Relaxed structures: Ge3Si7

The amount of As in Ge3Si7 was varied, by putting it in place of one Si atom (site 2 of 4) in cells of 50, 20 and 10 atoms. In each cell the atoms and the lattice relaxed.

Ge3Si7 (Imm2), relaxed in PBEsol (GPAW):
{"group": "Imm2", "cell": {"a": 3.901, "b": 19.473, "c": 5.502}, "sites": [["Ge", "2a", 0, 0, 0.4998], ["Ge", "4d", 0, 0.2, 0.5003], ["Si", "2b", 0, 0.5, 0.2545], ["Si", "4d", 0, 0.1, 0.2433], ["Si", "4d", 0, 0.302, 0.2541], ["Si", "4d", 0, 0.4008, 0.5002]]}

As substituting for Si (site 2 of 4) in Ge3Si7 (Imm2), 2.86% As, relaxed in PBEsol (GPAW):
50
Lattice="7.7955 -0.001 -5.4941 3.9044 0.0016 10.9977 -5.8498 -9.7504 -2.7533" pbc="T T T"
Si 3.894 -5.891 -6.893
Ge -1.946 -9.749 -5.497
Ge 1.942 -5.857 -5.5
Si -1.946 -7.797 -4.086
Si 1.948 -7.798 -4.079
Si 5.858 -3.876 -4.14
Si -3.893 -7.813 -2.751
Si 0 -7.818 -2.752
Si 3.901 -7.816 -2.75
Ge 3.904 -3.9 -2.747
Ge 7.797 0 -2.732
Si -3.907 -9.735 -1.399
Si -0.001 -5.91 -1.378
Si 3.903 -5.894 -1.4
As 0.001 -1.952 -1.34
Si 3.912 -1.951 -1.343
Si 7.795 -1.951 -1.327
Ge 1.94 -9.744 0.002
Ge -1.957 -5.859 0.001
Ge 1.957 -5.856 -0.001
Ge 5.849 -5.851 -0.002
Si 2.002 -1.933 0.038
Si 5.85 -1.934 0.009
Si 5.846 -3.862 1.35
Si 5.845 0.001 1.346
Si 9.724 -0.006 1.34
Si -1.949 -7.805 1.412
Si 1.949 -7.8 1.418
Si 5.85 -7.779 1.441
Si 1.943 -3.875 1.357
Si -0.002 -7.813 2.747
Ge 3.901 -3.894 2.747
Si 3.894 -7.809 2.753
Ge 0.002 -3.897 2.759
Ge 7.79 -3.903 2.753
Ge 3.901 -0.003 2.75
Si 3.913 -9.734 4.101
Si 0.002 -5.892 4.101
Si 3.899 -5.883 4.098
Si 3.901 -1.95 4.161
Si 7.793 -1.95 4.151
Ge -1.948 -9.671 5.451
Ge 1.954 -5.853 5.496
Si 1.954 -1.932 5.49
Si 5.85 -1.932 5.494
Si 9.7 -1.932 5.539
Si 1.928 -3.853 6.837
Si 5.875 -3.855 6.837
Si 5.875 -0.004 6.835
Ge 3.902 -3.973 8.195

As substituting for Si (site 2 of 4) in Ge3Si7 (Imm2), 7.14% As, relaxed in PBEsol (GPAW):
20
Lattice="3.9315 -0.0048 -5.4948 3.9372 0.0044 5.4989 -1.968 -9.7136 -2.7575" pbc="T T T"
Ge 1.962 -9.709 -5.52
Ge 1.953 -5.839 -5.51
Si 1.971 -3.853 -4.155
Si 1.962 -7.773 -4.086
Si 0.013 -7.779 -2.751
Si 3.919 -7.78 -2.758
Ge 3.93 -3.889 -2.766
Si 3.936 -9.711 -1.408
Si 0.006 -5.883 -1.367
Si 3.93 -5.867 -1.399
Si 3.933 -1.942 -1.367
Ge 1.968 -9.643 -0.042
Ge 1.979 -5.838 0.001
Si 2.054 -1.922 0.021
Si 5.815 -1.922 0.014
Si 1.964 -3.848 1.354
Si 1.966 0.002 1.356
Si 1.973 -7.755 1.456
Ge 3.938 -3.951 2.693
As 3.938 -1.942 4.183

As substituting for Si (site 2 of 4) in Ge3Si7 (Imm2), 14.3% As, relaxed in PBEsol (GPAW):
10
Lattice="-3.9397 0 0 0 -0.0088 -5.526 1.9698 -9.7256 -2.7787" pbc="T T T"
Si 0 -9.722 -6.959
Si 0 -5.9 -6.906
Ge -1.97 -9.641 -5.595
Ge -1.97 -5.86 -5.53
Si -1.97 -1.93 -5.482
Si -1.97 -3.868 -4.188
Si -1.97 -7.773 -4.068
Si 0 -7.783 -2.766
Ge 0 -3.975 -2.835
As 0 -1.949 -1.354
